Relaxed structures: Ti8CN3

In Ti8CN3 at 4 GPa, every Ti atom was replaced by Zr or Hf. Each began in the structure of Ti8CN3, and the atoms and the lattice relaxed at 4 GPa within its symmetry.

Zr8CN3 (C222), at 4 GPa, relaxed in PBEsol (VASP):
{"group": "C222", "cell": {"a": 6.35, "b": 9.449, "c": 6.352}, "sites": [["C", "2a", 0, 0, 0], ["N", "2c", 0, 0.5, 0.5], ["N", "4k", 0.25, 0.25, 0.7496], ["Zr", "4g", 0, 0.2364, 0], ["Zr", "4h", 0, 0.2658, 0.5], ["Zr", "8l", 0.2498, 0.4842, 0.7489]]}

Hf8CN3 (C222), at 4 GPa, relaxed in PBEsol (VASP):
{"group": "C222", "cell": {"a": 6.254, "b": 9.267, "c": 6.257}, "sites": [["C", "2a", 0, 0, 0], ["Hf", "4g", 0, 0.2381, 0], ["Hf", "4h", 0, 0.2637, 0.5], ["Hf", "8l", 0.25, 0.4864, 0.7491], ["N", "2c", 0, 0.5, 0.5], ["N", "4k", 0.25, 0.25, 0.7494]]}
